Relaxed structures: BaCdPF

Films of BaCdPF with (100) faces were cut to different thicknesses. Each has the bulk's composition, and bare surfaces. The in-plane lattice was held at the bulk's, and all atoms relaxed.

The (100) surface of BaCdPF (P4/nmm), 4.3 Å film, relaxed in PBEsol (GPAW):
8
Lattice="4.2987 0 0 0 9.4106 0 0 0 15.1492" pbc="T T F"
F 0 4.413 6.472
P 2.149 7.913 6.543
Cd 0 9.26 6.513
Ba 2.149 3.162 6.948
Ba 0 6.248 8.201
Cd 2.149 0.151 8.636
P 0 1.498 8.606
F 2.149 4.998 8.678

The (100) surface of BaCdPF (P4/nmm), 6.4 Å film, relaxed in PBEsol (GPAW):
12
Lattice="4.2987 0 0 0 9.4106 0 0 0 17.2984" pbc="T T F"
P 2.149 8.064 6.358
Cd 0 9.264 6.535
F 0 4.505 6.553
Ba 2.149 3.19 6.657
P 0 1.711 8.649
F 2.149 4.789 8.649
Ba 0 6.255 8.649
Cd 2.149 9.37 8.649
Ba 2.149 3.19 10.641
F 0 4.505 10.745
Cd 0 9.264 10.764
P 2.149 8.064 10.941

The (100) surface of BaCdPF (P4/nmm), 8.6 Å film, relaxed in PBEsol (GPAW):
16
Lattice="4.2987 0 0 0 9.4106 0 0 0 19.4476" pbc="T T F"
F 0 4.386 6.487
P 2.149 7.99 6.482
Cd 0 9.236 6.563
Ba 2.149 3.091 6.712
Ba 0 6.172 8.495
P 0 1.646 8.639
F 2.149 4.677 8.661
Cd 2.149 9.384 8.703
Cd 0 0.026 10.745
F 0 4.734 10.786
P 2.149 7.764 10.809
Ba 2.149 3.239 10.952
Ba 0 6.32 12.736
Cd 2.149 0.175 12.885
P 0 1.42 12.966
F 2.149 5.025 12.96
